Relaxed structures from a DFT study of interstitial Pd in MgO (Fm-3m)

They can include metastable forms and reference structures, such as a clean host or a free molecule. Learned potentials proposed many of the starting structures, and made any amorphous part.

A periodic cell (Mg39O39Pd, charge -1, atomic moments summing to 0.6 μB), relaxed in r2SCAN:
79
Lattice="-6.306 4.204 6.306 -6.306 -6.306 4.204 6.306 4.204 6.306" pbc="T T T"
O -2.076 -2.084 2.145
Mg -2.069 -0.007 2.116
O -0.006 0.001 2.14
Mg -4.272 -0.005 4.149
O -2.173 0.097 4.139
Mg -6.306 -6.258 4.237
Mg -4.183 -4.172 4.249
O -4.239 -2.076 4.198
O -4.177 2.113 4.217
Mg 2.102 2.108 4.221
Mg -2.067 2.199 4.152
O -0.003 2.157 4.198
Mg -2.1 -2.087 4.302
Mg 0.022 0.019 4.301
Mg -2.508 0.429 6.077
O -4.279 -4.266 6.33
Mg -6.304 -4.216 6.323
O -2.454 -2.426 6.307
O -6.326 -2.082 6.312
Mg -4.314 -2.116 6.326
Mg -6.33 0.037 6.318
O -4.335 0.052 6.296
O 0.381 0.37 6.297
O -6.323 2.132 6.342
Mg -4.31 2.243 6.323
Mg 0.05 2.227 6.311
O 2.207 2.209 6.319
O -2.123 2.256 6.292
Pd -1.041 -1.023 6.663
O -8.389 -2.057 8.409
Mg -6.303 -2.078 8.411
O -4.242 -2.073 8.445
Mg -8.387 0.036 8.439
O -6.301 0.006 8.407
Mg -4.21 0.023 8.425
Mg -6.301 2.118 8.43
O -4.199 2.135 8.385
Mg -2.084 2.135 8.413
Mg 2.141 2.126 8.41
O 0.016 2.162 8.433
Mg -4.22 4.216 8.434
O -2.094 4.207 8.42
Mg 0.008 4.198 8.412
O 2.121 4.205 8.405
Mg -2.174 -2.149 8.471
O -2.191 0.115 8.533
Mg 0.096 0.098 8.473
Mg -4.113 2.132 10.443
O -10.503 -2.051 10.54
Mg -8.413 -2.054 10.518
O -6.294 -2.07 10.511
Mg -4.18 -2.068 10.525
O -2.082 -2.064 10.534
O -8.383 -0.01 10.515
Mg -6.301 -0.044 10.457
Mg -2.084 0.035 10.526
O 0.013 0.039 10.527
O -6.208 2.042 10.451
O -2.071 2.147 10.524
Mg -0.005 2.131 10.519
O -4.147 4.207 10.505
Mg -2.078 4.228 10.519
O -0.007 4.23 10.517
O -2.084 6.293 10.546
Mg 0.003 6.327 10.532
O -4.201 0.022 10.555
Mg -5.877 1.722 12.392
Mg -8.428 -0.082 12.637
O -6.26 -0.108 12.615
Mg -4.076 -0.087 12.633
O -2.061 0.016 12.605
O -4.05 2.095 12.611
Mg -2.054 2.13 12.611
O -2.058 4.237 12.634
Mg -4.067 4.262 12.623
Mg -2.072 6.345 12.638
Mg -4.176 2.144 14.737
O -6.197 2.044 14.847
O -4.143 4.236 14.757

A periodic cell (Mg39O39Pd, charge -1, atomic moments summing to 0.7 μB), relaxed in r2SCAN:
79
Lattice="-6.306 4.204 6.306 -6.306 -6.306 4.204 6.306 4.204 6.306" pbc="T T T"
O -2.076 -2.111 2.089
Mg -2.087 0.007 2.081
O -0.016 0.006 2.091
O -2.101 -0.024 4.139
Mg -2.123 2.094 4.091
O 0.049 2.118 4.059
Mg 2.208 2.094 4.086
Mg -4.17 -4.19 4.19
Mg -2.081 -2.124 4.191
Mg -4.226 -0.004 4.153
Mg -0.004 -0.008 4.188
O -4.104 -2.104 4.268
O -2.452 2.203 5.944
Mg 0.399 2.374 5.904
O 0.133 -0.175 6.172
Mg -2.213 -0.104 6.18
O 2.245 2.124 6.24
Mg -6.304 -4.195 6.261
O -4.194 -4.19 6.268
O -6.302 -2.087 6.283
Mg -4.194 -2.11 6.295
O -2.093 -2.136 6.296
Mg -6.311 0.017 6.285
O -4.253 -0.022 6.286
O -6.322 2.112 6.293
Mg -4.303 2.102 6.257
Mg -2.1 4.131 6.281
O 4.238 4.195 6.315
Pd -1.031 1.55 7.329
O -8.38 -2.075 8.344
Mg -6.308 -2.034 8.314
O -4.217 -2.137 8.383
Mg -2.088 -2.109 8.4
Mg -8.392 -0.015 8.395
O -6.303 0.014 8.367
Mg -4.212 0 8.391
Mg -6.338 2.102 8.404
O -4.334 2.132 8.429
Mg 2.211 2.11 8.411
Mg 0.008 4.137 8.38
O 2.162 4.239 8.359
Mg -4.275 4.269 8.367
O -2.167 4.282 8.447
O -2.227 -0.15 8.51
Mg 0.13 -0.105 8.493
O 0.364 2.214 8.732
Mg -2.483 2.359 8.759
O -6.224 -2.019 10.413
O 2.022 6.292 10.406
O -10.558 -2.064 10.502
Mg -0.004 -2.101 10.506
Mg -4.111 -2.017 10.492
O -8.39 -0.028 10.482
Mg -6.309 -0.004 10.482
O -4.214 0.037 10.51
Mg -2.091 0.013 10.498
O 0.012 -0.008 10.533
O -6.332 2.067 10.485
O -4.179 4.212 10.471
O -0.02 4.242 10.535
O -2.07 6.33 10.485
Mg 0 6.301 10.461
Mg -4.305 2.106 10.595
O -2.14 2.139 10.612
Mg 0.035 2.116 10.577
Mg -2.08 4.271 10.558
Mg -8.386 -0.003 12.564
O -6.32 -0.018 12.57
Mg -4.22 -0.009 12.585
O -2.09 0.007 12.574
Mg -6.304 2.071 12.612
O -4.189 2.074 12.62
Mg -2.113 2.112 12.616
Mg -4.189 4.194 12.608
O -2.094 4.224 12.608
Mg -2.06 6.32 12.598
O -6.29 2.074 14.717
Mg -4.173 2.063 14.708
O -4.141 4.178 14.707

A periodic cell (Mg39O39Pd, charge +2), relaxed in r2SCAN:
79
Lattice="-6.306 4.204 6.306 -6.306 -6.306 4.204 6.306 4.204 6.306" pbc="T T T"
Mg -1.596 -0.467 2.058
O 0.188 -0.023 2.088
O -2.11 0.032 4.012
Mg -4.187 -4.203 4.185
Mg -2.128 -2.161 4.195
O -4.193 -2.118 4.193
Mg -4.293 -0.066 4.211
Mg 0.087 0.045 4.199
O 0.051 2.116 4.202
Mg 2.124 2.11 4.197
Mg -2.003 2.2 4.21
Mg -6.16 -4.164 6.29
O -4.161 -4.184 6.295
O -8.085 -3.904 6.294
Mg -4.191 -2.078 6.29
O -6.234 -2.043 6.291
O -2.138 -2.037 6.271
Mg -6.285 0.008 6.292
O -4.184 0.035 6.264
Mg -2.13 0.049 6.296
O -0.048 0.043 6.267
O -6.28 2.118 6.31
Mg -4.177 2.107 6.29
O -2.112 2.105 6.261
Mg -0.006 2.109 6.307
O 2.112 2.083 6.293
Mg 2.024 4.122 6.275
O 4.222 4.204 6.421
O -8.398 -2.068 8.395
Mg -6.279 -2.094 8.38
O -4.174 -2.091 8.426
Mg -2.109 -2.092 8.398
Mg -8.394 -0.034 8.395
O -6.241 -0.028 8.419
Mg -4.158 -0.035 8.392
O -2.103 -0.02 8.424
Mg -0.002 0.007 8.396
O -8.364 1.954 8.396
Mg -6.139 1.961 8.405
Mg 2.071 1.992 8.401
O -4.15 2.052 8.417
Mg -2.098 2.093 8.396
O -0.054 2.058 8.395
O 1.798 3.917 8.397
Mg -4.138 4.202 8.392
O -2.126 4.2 8.392
Mg -0.127 4.178 8.397
Pd 3.165 5.263 8.397
O 2.101 6.32 10.368
Mg -12.524 -2.086 10.464
O -10.481 -2.121 10.471
Mg -8.412 -2.096 10.49
O -6.338 -2.102 10.485
O -8.423 -0.011 10.492
Mg -6.376 -0.032 10.486
O 0.049 -0.013 10.485
Mg -1.997 0.077 10.48
O -6.296 2.108 10.497
O -2.095 2.131 10.493
Mg 0.009 2.107 10.496
Mg -4.16 2.177 10.491
O -4.17 4.229 10.498
Mg -2.1 4.217 10.501
O -0.031 4.229 10.508
O -2.113 6.339 10.52
Mg -0.07 6.304 10.527
O -4.178 -0.019 10.675
Mg -8.456 0.017 12.598
O -6.475 0.038 12.599
Mg -4.69 0.482 12.617
Mg -2.052 2.225 12.592
Mg -6.454 2.259 12.588
O -4.229 2.265 12.597
O -2.076 4.225 12.6
Mg -4.201 4.253 12.597
Mg -2.106 6.249 12.583
O -6.312 2.1 14.682
Mg -4.179 2.172 14.713
O -4.212 4.196 14.698

A periodic cell (Mg39O39Pd), relaxed in r2SCAN:
79
Lattice="-6.306 4.204 6.306 -6.306 -6.306 4.204 6.306 4.204 6.306" pbc="T T T"
O -2.118 -2.071 2.11
O 0.014 -0.022 2.113
Mg -1.988 0.003 2.233
O -0.119 2.057 4.114
Mg -4.238 -4.208 4.201
O -4.223 -2.108 4.19
Mg -2.101 -2.113 4.198
Mg -4.22 -0.001 4.239
O -2.112 -0.014 4.234
Mg -0.005 0.008 4.227
O -4.243 2.103 4.209
Mg -2.175 2.071 4.221
Mg 2.109 2.129 4.176
O -6.371 -2.11 6.147
Mg -4.192 -2.112 6.2
O -2.044 -2.106 6.231
Mg -6.316 -4.235 6.263
O -4.238 -4.218 6.274
Mg -6.327 0.026 6.252
O -4.235 0.003 6.276
Mg -2.116 -0.014 6.31
O -0.014 0.028 6.306
O -6.314 2.1 6.286
Mg -4.238 2.085 6.306
O -2.169 2.083 6.302
Mg -0.063 2.132 6.327
Mg -6.281 4.195 6.308
O -4.254 4.195 6.312
Mg -2.245 4.206 6.335
O 4.348 4.206 6.339
O 2.185 2.067 6.403
O -0.368 4.204 6.627
Mg 2.538 4.173 6.748
Mg -6.791 -2.081 7.956
O -3.886 -2.103 8.078
O -6.438 0.033 8.302
O -8.601 -2.106 8.365
Mg -2.008 -2.106 8.37
Mg -8.491 0.041 8.405
Mg -4.189 -0.03 8.376
O -2.084 0.017 8.402
Mg -0.015 0.014 8.398
Mg -6.322 2.078 8.393
O -4.239 2.073 8.399
Mg -2.136 2.114 8.394
O -0.017 2.097 8.428
Mg -4.239 4.2 8.433
Mg 2.074 2.073 8.454
O -2.209 4.206 8.474
Mg -0.06 4.212 8.505
O 2.118 4.21 8.557
Pd -5.278 -2.099 9.457
O -8.472 0.013 10.491
Mg -6.363 -0.027 10.53
Mg -2.079 0.029 10.483
O -0.01 -0.004 10.495
O -6.314 2.084 10.482
Mg -4.248 2.093 10.477
O -2.141 2.113 10.47
Mg -0.033 2.101 10.465
O -4.245 4.22 10.528
Mg -2.152 4.213 10.507
O -0.031 4.208 10.515
O -2.087 6.291 10.52
Mg -0.015 6.307 10.504
O -4.134 0.044 10.59
Mg -2.265 2.097 12.471
Mg -8.432 -0.001 12.607
O -6.321 0.012 12.635
Mg -4.244 0.028 12.644
O -2.127 -0.001 12.607
Mg -6.319 2.104 12.578
O -4.266 2.123 12.591
Mg -4.237 4.226 12.617
O -2.136 4.171 12.594
Mg -2.068 6.261 12.605
O -6.305 2.109 14.699
Mg -4.278 2.108 14.702
O -4.245 4.203 14.724

A periodic cell (Mg80O80Pd, charge +2), relaxed in r2SCAN:
161
Lattice="-4.204 8.408 8.408 -8.408 8.408 -4.204 -4.204 -8.408 8.408" pbc="T T T"
Mg -8.425 6.309 -2.116
O -6.363 6.305 -2.138
O -8.418 8.43 -2.111
O -4.174 2.143 -0.005
Mg -2.081 2.058 0.015
Mg -8.419 4.195 -0.012
O -6.344 4.185 -0.018
Mg -4.295 4.219 0.017
Mg -10.48 6.306 -0.024
O -8.413 6.308 -0.022
Mg -6.384 6.316 -0.022
Mg -8.417 8.422 -0.007
Mg -10.515 10.505 0.017
O -10.516 12.598 0.05
O -10.447 6.305 2.044
Mg -6.303 0.014 2.107
O -4.195 0.017 2.083
Mg -2.091 0.009 2.102
O -10.508 2.106 2.103
Mg -8.412 2.096 2.101
O -6.314 2.094 2.077
Mg -4.216 2.11 2.097
O -2.098 2.147 2.086
Mg -10.48 4.205 2.077
O -8.402 4.186 2.084
Mg -6.333 4.191 2.097
O -4.243 4.198 2.092
Mg -8.394 6.306 2.083
O -6.347 6.307 2.1
Mg -10.482 8.403 2.081
O -8.405 8.415 2.104
Mg -6.336 8.423 2.108
O -10.512 10.499 2.117
Mg -8.411 10.499 2.123
Mg -10.525 12.593 2.135
O -12.3 6.306 3.906
Mg -6.3 -2.093 4.147
Mg -12.493 4.189 4.142
Mg -12.544 8.422 4.092
O -4.177 -2.099 4.168
O -10.523 0.009 4.205
Mg -8.418 0.011 4.185
O -6.303 0.016 4.169
Mg -4.189 0.018 4.171
O -2.096 0.015 4.186
Mg -10.489 2.096 4.198
O -8.398 2.093 4.203
Mg -6.303 2.111 4.182
O -4.202 2.112 4.189
O -10.454 4.19 4.208
Mg -8.377 4.188 4.197
O -6.309 4.195 4.201
Mg -4.231 4.208 4.224
Mg -10.37 6.303 4.173
O -8.366 6.304 4.205
Mg -6.319 6.305 4.222
O -10.47 8.413 4.214
Mg -8.38 8.419 4.208
O -6.311 8.425 4.221
O -12.616 10.464 4.219
Mg -10.498 10.501 4.208
O -8.4 10.517 4.228
O -10.518 12.594 4.223
O -4.266 6.306 4.261
O -6.322 -2.085 6.134
Mg -6.275 -4.181 6.233
Mg -8.575 -2.103 6.155
Mg -4.156 -2.099 6.177
Mg -6.297 0.059 6.205
O -12.72 8.048 6.2
O -8.396 -4.175 6.329
O -4.193 -4.208 6.272
Mg -10.543 0.016 6.295
O -8.422 -0.026 6.29
O -4.198 0.013 6.256
Mg -12.603 2.118 6.317
O -10.497 2.098 6.306
Mg -8.393 2.09 6.299
O -6.3 2.098 6.293
Mg -4.199 2.106 6.288
Mg -10.402 4.139 6.306
O -8.367 4.184 6.315
Mg -6.297 4.189 6.313
O -4.21 4.188 6.323
O -10.324 6.291 6.338
Mg -8.329 6.295 6.327
O -6.3 6.303 6.328
Mg -4.234 6.305 6.329
Mg -10.418 8.391 6.289
O -8.369 8.426 6.323
Mg -6.294 8.416 6.317
O -10.54 10.467 6.31
Mg -8.388 10.526 6.315
Mg -12.633 10.553 6.29
O -12.624 12.599 6.297
Mg -10.543 12.6 6.302
O -12.532 4.213 6.38
Mg -12.111 6.129 6.798
Mg -6.806 -1.927 7.915
O -6.385 -0.011 8.333
Mg -4.205 -8.399 8.412
O -4.21 -6.261 8.415
O -8.593 -2.088 8.375
O -10.55 0.019 8.399
Mg -8.515 0.064 8.407
O -12.618 2.105 8.42
Mg -10.524 2.113 8.415
O -8.421 2.105 8.407
Mg -6.315 2.085 8.396
O -10.495 4.229 8.423
Mg -8.375 4.187 8.418
O -6.295 4.181 8.416
Mg -4.214 4.194 8.407
O -8.35 6.306 8.443
Mg -6.289 6.301 8.421
O -4.22 6.305 8.409
O -14.724 8.411 8.441
O -10.521 8.378 8.384
Mg -8.375 8.418 8.412
O -6.294 8.419 8.416
O -12.621 10.452 8.364
Mg -10.53 10.493 8.397
O -14.703 12.593 8.39
O -6.197 -3.846 8.514
Mg -12.621 4.144 8.508
Mg -14.761 6.302 8.536
Mg -12.643 8.383 8.48
O -12.595 6.288 8.579
Mg -10.342 6.306 8.559
Pd -5.255 -2.103 9.459
Mg -8.547 -2.1 10.539
O -8.463 0.013 10.506
O -10.519 2.11 10.51
Mg -8.428 2.106 10.515
O -6.3 2.056 10.502
O -12.614 4.186 10.544
Mg -10.5 4.192 10.528
O -8.394 4.193 10.508
Mg -6.304 4.194 10.505
O -14.741 6.302 10.545
O -10.476 6.309 10.539
Mg -8.355 6.307 10.532
O -6.289 6.306 10.509
Mg -14.732 8.42 10.532
O -12.617 8.409 10.524
Mg -6.373 -4.219 10.621
Mg -6.425 0.013 10.571
Mg -12.618 6.296 10.566
O -6.618 -2.103 10.808
Mg -8.437 -0.002 12.637
Mg -10.505 2.107 12.612
O -8.41 2.097 12.61
Mg -6.313 2.093 12.619
Mg -12.614 4.189 12.606
O -10.504 4.201 12.597
Mg -8.389 4.191 12.589
Mg -14.767 6.304 12.589
O -12.645 6.301 12.582
O -8.418 0.018 14.731
Mg -8.401 2.109 14.706
O -10.501 2.158 14.757

A periodic cell (Mg80O80Pd), relaxed in r2SCAN:
161
Lattice="-4.204 8.408 8.408 -8.408 8.408 -4.204 -4.204 -8.408 8.408" pbc="T T T"
O -4.244 4.213 -2.092
Mg -8.402 6.309 -2.101
O -6.334 6.314 -2.091
O -8.402 8.416 -2.098
Mg -0.016 -0.005 0.021
O -4.202 2.113 -0.015
Mg -2.109 2.107 -0.004
O -10.356 4.16 0.019
Mg -8.355 4.192 0.003
O -6.303 4.205 0.003
Mg -4.206 4.204 -0.011
Mg -10.4 6.339 -0.001
O -8.378 6.312 0.008
Mg -6.316 6.311 0.013
Mg -8.393 8.438 0.004
O -10.435 8.493 0.001
Mg -10.486 10.537 -0.002
Mg -6.304 0.033 2.08
Mg -2.089 0.022 2.115
O -4.2 0.051 2.077
O -10.498 2.091 2.09
Mg -8.39 2.113 2.102
O -6.303 2.124 2.097
Mg -4.2 2.125 2.086
O -2.101 2.125 2.092
O -8.377 4.206 2.122
Mg -6.296 4.212 2.103
O -4.202 4.212 2.093
O -10.474 6.3 2.117
Mg -8.392 6.313 2.116
O -6.305 6.305 2.107
Mg -10.51 8.415 2.09
O -8.402 8.399 2.102
Mg -6.305 8.396 2.095
O -10.519 10.522 2.1
Mg -8.421 10.498 2.111
Mg -10.523 12.615 2.089
Mg -10.424 4.216 2.181
O -3.877 -1.766 4.196
O -10.552 0.033 4.207
Mg -8.536 0.133 4.197
Mg -4.173 0.121 4.199
O -6.353 0.157 4.218
O -12.618 2.09 4.228
Mg -10.537 2.133 4.216
O -4.199 2.145 4.2
O -8.435 2.15 4.211
Mg -6.313 2.161 4.207
O -10.495 4.213 4.232
Mg -8.398 4.223 4.23
O -6.302 4.218 4.212
Mg -4.198 4.214 4.198
Mg -10.52 6.31 4.205
O -8.406 6.304 4.216
Mg -6.308 6.301 4.209
O -4.201 6.297 4.199
O -10.53 8.387 4.201
Mg -8.435 8.387 4.204
O -6.31 8.37 4.207
O -8.486 10.432 4.202
Mg -10.529 10.483 4.199
Mg -12.61 12.611 4.204
O -10.543 12.609 4.201
O -12.61 14.717 4.205
Mg -6.733 -1.669 4.403
Mg -6.323 -4.214 6.241
Mg -4.196 -2.085 6.244
Mg -10.53 0.015 6.316
O -8.431 0.024 6.292
O -4.215 0.043 6.318
Mg -12.616 2.111 6.311
O -10.515 2.115 6.309
Mg -8.416 2.126 6.32
O -6.309 2.137 6.319
Mg -4.199 2.124 6.314
O -12.614 4.21 6.295
Mg -10.51 4.213 6.315
O -8.403 4.215 6.32
Mg -6.298 4.215 6.318
O -4.201 4.212 6.302
Mg -12.614 6.305 6.292
O -10.512 6.306 6.307
Mg -8.409 6.308 6.315
O -6.303 6.303 6.31
Mg -4.205 6.299 6.307
O -12.608 8.397 6.298
Mg -10.509 8.406 6.301
O -8.409 8.396 6.308
Mg -6.314 8.387 6.318
Mg -12.592 10.499 6.296
O -10.515 10.507 6.302
Mg -8.415 10.504 6.288
O -12.597 12.606 6.305
Mg -10.523 12.605 6.309
O -4.108 -4.3 6.38
Mg -8.493 -2.101 6.371
O -6.406 -2.001 6.368
Mg -6.305 0.089 6.375
O -6.311 -4.198 8.378
Mg -4.21 -4.2 8.407
O -8.435 -2.096 8.423
Mg -6.316 -2.096 8.4
O -4.214 -2.104 8.382
O -10.509 0 8.404
Mg -8.415 0.005 8.412
O -6.311 0.022 8.426
Mg -4.205 -0.005 8.402
O -12.594 2.127 8.406
Mg -10.506 2.1 8.404
O -8.403 2.085 8.393
Mg -6.302 2.118 8.425
O -4.205 2.104 8.411
Mg -12.619 4.211 8.396
O -10.511 4.205 8.405
Mg -8.394 4.2 8.41
O -6.278 4.206 8.398
O -12.624 6.302 8.383
Mg -10.511 6.315 8.405
O -8.396 6.315 8.408
Mg -6.291 6.305 8.407
O -14.686 8.365 8.405
Mg -12.578 8.376 8.402
O -10.503 8.423 8.388
Mg -8.406 8.423 8.399
O -6.306 8.406 8.415
Mg -14.581 10.378 8.395
O -12.569 10.481 8.409
Mg -10.494 10.508 8.397
O -8.316 4.117 10.423
O -10.598 6.4 10.431
Mg -6.307 -4.198 10.493
Mg -8.41 -2.106 10.502
O -6.309 -2.107 10.493
O -8.404 -0.017 10.507
Mg -6.299 -0.017 10.499
O -10.507 2.059 10.488
Mg -8.4 2.078 10.493
O -6.275 2.077 10.527
Mg -10.57 4.145 10.466
O -12.655 4.206 10.485
Mg -6.277 4.2 10.496
O -14.729 6.307 10.501
Mg -12.639 6.31 10.487
O -6.262 6.31 10.491
Mg -8.345 6.369 10.468
Mg -14.721 8.393 10.509
O -12.632 8.432 10.522
Pd -9.45 5.246 12.37
O -6.309 -4.196 12.597
Mg -6.3 -2.114 12.599
Mg -8.398 -0.056 12.61
O -8.361 1.947 12.629
Mg -10.541 1.987 12.607
O -10.841 3.873 12.602
Mg -12.726 4.175 12.605
Mg -14.764 6.319 12.611
O -12.762 6.356 12.624
Mg -7.968 3.764 12.848
O -8.407 -0.031 14.729
O -10.506 2.061 14.727
Mg -8.42 2.014 14.791

A periodic cell (Mg80O80Pd, charge +1, atomic moments summing to 1 μB), relaxed in r2SCAN:
161
Lattice="-4.204 8.408 8.408 -8.408 8.408 -4.204 -4.204 -8.408 8.408" pbc="T T T"
Mg -8.42 6.308 -2.109
O -6.308 6.301 -2.142
O -8.407 8.404 -2.112
O -4.201 2.12 -0.004
Mg -2.102 2.116 0
O -10.503 4.21 -0.003
Mg -8.405 4.215 -0.013
O -6.3 4.216 -0.018
Mg -4.201 4.213 -0.009
Mg -10.5 6.295 -0.002
O -8.402 6.298 -0.014
Mg -6.303 6.301 -0.015
Mg -8.399 8.378 -0.012
Mg -10.495 10.439 -0.026
O -4.154 0.04 2.104
Mg -2.084 0.002 2.093
Mg -6.154 0.158 2.1
Mg -4.168 2.143 2.1
O -2.092 2.114 2.11
O -10.518 2.151 2.104
Mg -8.401 2.176 2.098
O -6.271 2.159 2.1
Mg -10.515 4.215 2.107
O -8.407 4.221 2.096
Mg -6.305 4.225 2.089
O -4.194 4.216 2.106
O -10.511 6.289 2.107
Mg -8.404 6.295 2.098
O -6.305 6.298 2.092
Mg -10.517 8.334 2.106
O -8.4 8.359 2.1
Mg -6.281 8.377 2.1
O -10.546 10.331 2.103
Mg -8.367 10.375 2.103
Mg -10.982 12.135 2.102
O -10.562 12.56 4.145
Mg -6.24 -2.113 4.229
O -4.179 -2.105 4.212
O -10.516 0.049 4.216
O -6.301 0.008 4.181
Mg -4.187 -0.018 4.204
O -2.098 -0.029 4.196
Mg -8.422 0.07 4.229
Mg -10.52 2.132 4.216
O -8.412 2.131 4.211
Mg -6.323 2.121 4.204
O -4.209 2.095 4.227
Mg -12.616 4.21 4.219
O -10.516 4.213 4.218
Mg -8.418 4.215 4.205
O -6.332 4.208 4.195
Mg -4.271 4.216 4.178
O -12.619 6.295 4.222
Mg -10.514 6.295 4.217
O -8.416 6.3 4.207
Mg -6.328 6.31 4.195
O -4.244 6.307 4.192
O -10.519 8.374 4.219
Mg -8.407 8.381 4.213
O -6.315 8.398 4.204
Mg -10.508 10.434 4.232
O -8.414 10.463 4.216
O -2.146 4.157 4.265
Mg -6.302 -4.204 6.311
O -4.205 -4.196 6.317
Mg -8.416 -2.108 6.289
O -6.316 -2.114 6.302
Mg -4.205 -2.122 6.318
O -4.239 -0.056 6.308
Mg -10.517 0.008 6.306
O -8.418 -0.012 6.298
Mg -6.343 -0.04 6.308
Mg -4.356 1.945 6.308
Mg -12.605 2.094 6.307
O -10.512 2.107 6.316
Mg -8.426 2.101 6.315
O -6.356 2.063 6.304
O -12.61 4.21 6.346
Mg -10.499 4.203 6.313
O -8.416 4.205 6.307
Mg -6.371 4.195 6.305
O -4.376 4.167 6.306
Mg -12.606 6.306 6.328
O -10.508 6.307 6.32
Mg -8.407 6.311 6.305
O -6.344 6.317 6.305
Mg -4.331 6.35 6.304
O -12.608 8.41 6.313
Mg -10.507 8.402 6.317
O -8.417 8.409 6.314
Mg -6.329 8.438 6.305
Mg -12.616 10.517 6.294
O -10.514 10.509 6.299
Mg -8.408 10.506 6.307
O -12.615 12.611 6.291
Mg -10.516 12.612 6.284
Mg -4.226 -8.38 8.397
O -4.21 -6.282 8.42
O -6.309 -4.197 8.417
O -8.406 -2.109 8.399
Mg -6.309 -2.11 8.417
O -10.504 -0.024 8.396
Mg -8.409 -0.014 8.408
O -6.309 -0.018 8.411
Mg -4.213 -0.031 8.422
O -12.607 2.053 8.396
Mg -10.489 2.075 8.419
O -8.402 2.086 8.406
Mg -6.328 2.086 8.415
O -4.219 2.081 8.385
Mg -12.537 4.13 8.413
O -10.466 4.202 8.401
Mg -8.394 4.195 8.406
O -6.328 4.195 8.412
Mg -4.275 4.208 8.432
Mg -10.438 6.302 8.383
O -8.386 6.315 8.404
Mg -6.321 6.315 8.41
O -4.249 6.309 8.415
O -10.495 8.429 8.431
Mg -8.387 8.425 8.401
O -6.312 8.424 8.41
Mg -12.614 8.486 8.379
O -12.603 10.545 8.393
Mg -10.501 10.542 8.393
O -12.561 6.358 8.466
Mg -6.298 -4.198 10.527
Mg -8.411 -2.101 10.505
O -6.296 -2.106 10.545
O -8.388 -0.024 10.511
Mg -6.306 0.004 10.509
O -10.439 2.023 10.509
Mg -8.385 2.072 10.511
O -6.297 2.101 10.502
O -12.289 3.873 10.511
Mg -10.383 4.161 10.512
O -8.37 4.194 10.511
Mg -6.307 4.2 10.511
Pd -13.663 5.255 10.516
O -10.338 6.344 10.509
Mg -8.343 6.316 10.511
O -6.298 6.306 10.509
O -15.037 6.637 10.509
Mg -12.141 6.783 10.503
Mg -14.756 8.544 10.509
O -12.576 8.588 10.508
Mg -6.374 -2.027 12.615
Mg -8.424 0.018 12.621
O -6.3 0.048 12.6
Mg -10.494 2.084 12.603
O -8.399 2.112 12.612
Mg -6.308 2.129 12.602
Mg -12.542 4.128 12.611
O -10.47 4.204 12.624
Mg -8.386 4.2 12.621
Mg -14.791 6.382 12.609
O -12.568 6.353 12.551
O -8.479 0.079 14.715
O -10.53 2.126 14.713
Mg -8.433 2.133 14.716
O -12.622 4.208 14.679
